Relaxed structures from a DFT study of Zr on C's site in SiC (F-43m)

They can include metastable forms and reference structures, such as a clean host or a free molecule. Learned potentials proposed many of the starting structures, and made any amorphous part.

A periodic cell (C35Si36Zr, charge +2), relaxed in DD-RSH-CAM:
72
Lattice="0 -4.3567 8.7134 8.7134 0 4.3567 -4.3567 8.7134 0" pbc="T T T"
C -1.058 3.244 1.065
Si 0.104 2.077 2.072
Si -2.154 4.321 2.184
Si 2.178 4.388 2.198
Si 0.009 6.516 2.21
Si 2.267 -0.083 2.628
C -1.044 1.07 3.244
C 1.115 3.243 3.225
C -1.086 5.423 3.274
C 3.257 5.457 3.283
C 1.093 7.619 3.277
C 1.053 -1.185 3.393
C 3.367 1.136 3.386
Si -2.148 2.173 4.324
Si 0.007 4.316 4.325
Si 3.901 8.626 4.277
Si -0.022 0.003 4.389
Si 4.424 0.001 4.415
Si 2.189 2.229 4.372
Si 6.505 2.214 4.361
Si 4.337 4.361 4.365
Si -2.164 6.473 4.41
Si 2.124 6.473 4.368
C 3.275 -1.087 5.445
C 1.09 1.128 5.414
C -1.078 3.248 5.423
C 5.483 1.096 5.483
C 3.271 3.286 5.466
C -3.293 5.422 5.464
C 1.052 5.409 5.453
C 5.439 5.418 5.473
C 3.159 7.526 5.5
Si -2.183 4.333 6.432
Si -0.018 -2.167 6.519
Si 4.369 -2.161 6.526
Si 2.189 0.067 6.473
Si 0.001 2.183 6.525
Si 4.366 2.192 6.54
Si 2.178 4.362 6.538
Si 6.531 -0.001 6.579
Si 4.35 6.505 6.561
C 1.049 -0.968 7.522
C 5.435 -1.087 7.639
C -1.095 1.096 7.612
C 3.275 1.099 7.615
C -3.305 3.245 7.627
C 1.093 3.255 7.614
C 5.456 3.263 7.626
C 3.253 5.44 7.639
C -1.098 5.469 7.605
Si 2.263 -1.732 8.621
Si 6.533 -2.166 8.714
Si -0.02 0.027 8.713
Si 4.413 0.067 8.709
Si -2.193 2.066 8.727
Si 2.18 2.17 8.707
Si 4.346 4.343 8.705
Si 0.083 4.358 8.697
Zr 1.818 -4.015 9.059
C 5.417 -3.248 9.785
C 7.6 -1.081 9.814
C 3.355 -0.963 9.838
C 1.084 1.097 9.802
C 5.476 1.132 9.798
C -1.086 3.257 9.838
C 3.251 3.265 9.793
Si 2.122 4.348 10.837
Si 4.367 -2.155 10.901
Si 6.519 0.011 10.891
Si 4.327 2.167 10.871
C 7.499 -3.225 11.893
C 5.429 -1.061 11.987

A periodic cell (C35Si36Zr, charge +3, atomic moments summing to 0.6 μB), relaxed in r2SCAN:
72
Lattice="0 -4.3567 8.7134 8.7134 0 4.3567 -4.3567 8.7134 0" pbc="T T T"
C -1.13 3.288 1.072
Si -0.113 2.204 2.195
Si -2.212 4.359 2.183
Si 2.152 4.363 2.171
Si 0.043 6.48 2.198
Si 2.56 -0.551 2.752
C 1.071 3.273 3.245
C -1.134 1.083 3.282
C 3.266 1.094 3.257
C -1.109 5.43 3.279
C 3.246 5.437 3.261
C 1.094 7.613 3.272
C 1.002 -1.188 3.368
Si 8.567 -0.024 4.339
Si 2.144 2.209 4.344
Si -0.052 0.008 4.37
Si 4.408 -0.006 4.389
Si 6.502 2.193 4.359
Si -0.024 4.343 4.364
Si 4.33 4.363 4.358
Si -2.218 6.428 4.446
Si 2.167 6.514 4.359
C 3.245 -1.094 5.44
C 1.042 1.135 5.392
C 3.248 3.263 5.431
C 1.084 5.427 5.432
C 5.437 1.098 5.46
C -1.117 3.275 5.457
C -3.314 5.402 5.499
C 5.419 5.45 5.458
C 3.22 7.604 5.474
Si 2.14 0.101 6.438
Si -0.052 -2.182 6.522
Si 6.513 0.002 6.548
Si -0.035 2.19 6.532
Si 4.344 2.195 6.53
Si -2.216 4.332 6.546
Si 2.172 4.347 6.53
Si 0.049 6.536 6.5
Si 4.314 6.505 6.539
C 1.002 -0.989 7.52
C 5.437 -1.091 7.626
C -1.118 1.109 7.628
C 3.246 1.094 7.607
C 1.076 3.251 7.614
C 5.424 3.271 7.626
C -1.079 5.439 7.622
C 3.24 5.431 7.633
C -3.289 3.281 7.669
Si 2.552 -1.632 8.15
Si 6.534 -2.171 8.71
Si -0.044 0.025 8.714
Si 4.396 0.053 8.696
Si -2.218 2.16 8.728
Si 2.17 2.176 8.712
Si 6.506 2.196 8.721
Si 0.072 4.342 8.711
Si 4.326 4.338 8.717
Zr 2.061 -3.307 9.769
C 5.45 -3.269 9.799
C 3.264 -1.1 9.785
C 7.586 -1.081 9.81
C 1.083 1.072 9.785
C 5.43 1.108 9.819
C -1.076 3.258 9.824
C 3.245 3.259 9.811
Si 4.416 -2.17 10.888
Si 6.513 0.013 10.9
Si 4.329 2.181 10.9
Si 2.169 4.35 10.891
C 7.57 -3.245 11.975
C 5.419 -1.075 11.988

A periodic cell (C35Si36Zr, charge +3, atomic moments summing to 0.6 μB), relaxed in r2SCAN:
72
Lattice="0 -4.3567 8.7134 8.7134 0 4.3567 -4.3567 8.7134 0" pbc="T T T"
C -1.19 3.369 1.004
Zr 1.158 1.152 2.054
Si -2.278 4.453 2.143
Si 0.105 6.445 2.14
Si 2.73 -0.567 2.557
Si -0.543 2.736 2.55
C -1.087 5.448 3.246
C 3.261 5.435 3.24
C 1.083 -1.072 3.263
C -1.08 1.105 3.257
C 3.284 1.067 3.283
C 1.095 3.271 3.283
C 1.103 7.61 3.25
Si 6.51 2.179 4.315
Si 4.346 4.361 4.323
Si 2.188 6.525 4.336
Si -0.006 0.008 4.41
Si 4.412 -0.022 4.402
Si 2.195 2.182 4.431
Si -0.001 4.39 4.407
Si -2.174 6.506 4.407
C 1.09 1.092 5.448
C 5.461 1.107 5.444
C -1.092 3.262 5.438
C 3.285 3.278 5.435
C -3.277 5.434 5.437
C 1.109 5.455 5.436
C 5.401 5.5 5.402
C 3.259 7.645 5.424
C 3.277 -1.096 5.45
Si -0.016 -2.178 6.5
Si 2.185 0.002 6.524
Si 6.528 0.007 6.51
Si -0.007 2.182 6.533
Si 4.359 2.18 6.53
Si -2.179 4.346 6.514
Si 2.189 4.362 6.528
Si 0.022 6.533 6.523
Si 4.328 6.551 6.501
C 1.066 -1.081 7.569
C 5.453 -1.084 7.603
C -1.099 1.08 7.587
C 3.272 1.079 7.603
C -3.261 3.254 7.582
C 1.103 3.257 7.596
C 5.436 3.284 7.606
C -1.066 5.417 7.574
C 3.271 5.46 7.604
Si 2.202 -2.163 8.556
Si 6.531 -2.179 8.686
Si 0.003 0.013 8.661
Si 4.35 -0.015 8.683
Si -2.185 2.165 8.662
Si 2.195 2.173 8.684
Si 0.031 4.352 8.669
Si 4.34 4.364 8.701
Si 6.481 2.196 8.751
C -0.99 3.167 9.715
C 5.445 -3.282 9.773
C 3.248 -1.142 9.787
C 7.61 -1.093 9.773
C 1.131 1.034 9.757
C 5.422 1.071 9.791
C 3.262 3.264 9.783
Si 4.38 -2.195 10.854
Si 2.201 -0.01 10.856
Si 6.523 -0.009 10.869
Si 4.341 2.17 10.864
Si 2.176 4.351 10.859
C 7.599 -3.249 11.939
C 5.425 -1.093 11.953
Si 4.321 4.337 12.956

A periodic cell (C35Si36Zr, charge +1, atomic moments summing to 0.7 μB), relaxed in r2SCAN:
72
Lattice="0 -4.3567 8.7134 8.7134 0 4.3567 -4.3567 8.7134 0" pbc="T T T"
Si 0.021 0.089 0.035
C -1.215 3.366 1.031
Zr 1.72 1.435 1.716
Si -2.255 4.415 2.17
Si 0.057 6.483 2.175
Si -0.397 2.361 2.304
Si 2.656 -0.566 2.655
C 1.065 3.245 3.234
C 3.253 5.432 3.245
C 1.038 -1.123 3.32
C -1.196 1.072 3.334
C 3.346 1.067 3.334
C -1.103 5.435 3.261
C 1.122 7.605 3.261
Si 6.498 2.182 4.329
Si -0.019 4.333 4.345
Si 4.339 4.367 4.34
Si 2.2 6.529 4.344
Si -0.028 0.022 4.366
Si 4.413 -0.039 4.395
Si 2.171 2.184 4.385
Si -2.188 6.486 4.419
C 1.072 1.113 5.416
C -1.114 3.253 5.431
C 3.268 3.27 5.427
C 1.109 5.422 5.392
C 5.401 5.486 5.432
C 3.248 7.636 5.441
C 3.269 -1.103 5.465
C 5.457 1.093 5.459
C -3.293 5.422 5.468
Si -0.046 -2.172 6.506
Si 2.175 0.047 6.485
Si 6.519 -0.012 6.536
Si -0.023 2.186 6.524
Si 4.355 2.183 6.528
Si -2.196 4.324 6.528
Si 2.174 4.354 6.518
Si 0.048 6.514 6.485
Si 4.32 6.554 6.519
C 1.028 -1.006 7.51
C -1.019 5.399 7.521
C 5.435 -1.106 7.607
C -1.118 1.099 7.602
C 3.26 1.093 7.605
C -3.292 3.271 7.62
C 1.085 3.258 7.601
C 5.417 3.281 7.62
C 3.252 5.445 7.611
Si 2.321 -2.01 8.306
Si 6.527 -2.178 8.691
Si -0.033 0.02 8.681
Si 4.345 -0.013 8.68
Si -2.211 2.188 8.691
Si 2.176 2.18 8.691
Si 6.459 2.181 8.748
Si 0.02 4.354 8.688
Si 4.33 4.359 8.709
C 5.453 -3.284 9.782
C 3.252 -1.132 9.758
C 7.591 -1.081 9.78
C 1.096 1.057 9.766
C 5.386 1.077 9.813
C -1.038 3.221 9.753
C 3.251 3.263 9.791
Si 4.41 -2.196 10.865
Si 2.169 0.007 10.86
Si 6.508 0.007 10.876
Si 4.334 2.187 10.893
Si 2.189 4.353 10.889
C 7.597 -3.242 11.966
C 5.413 -1.08 11.963
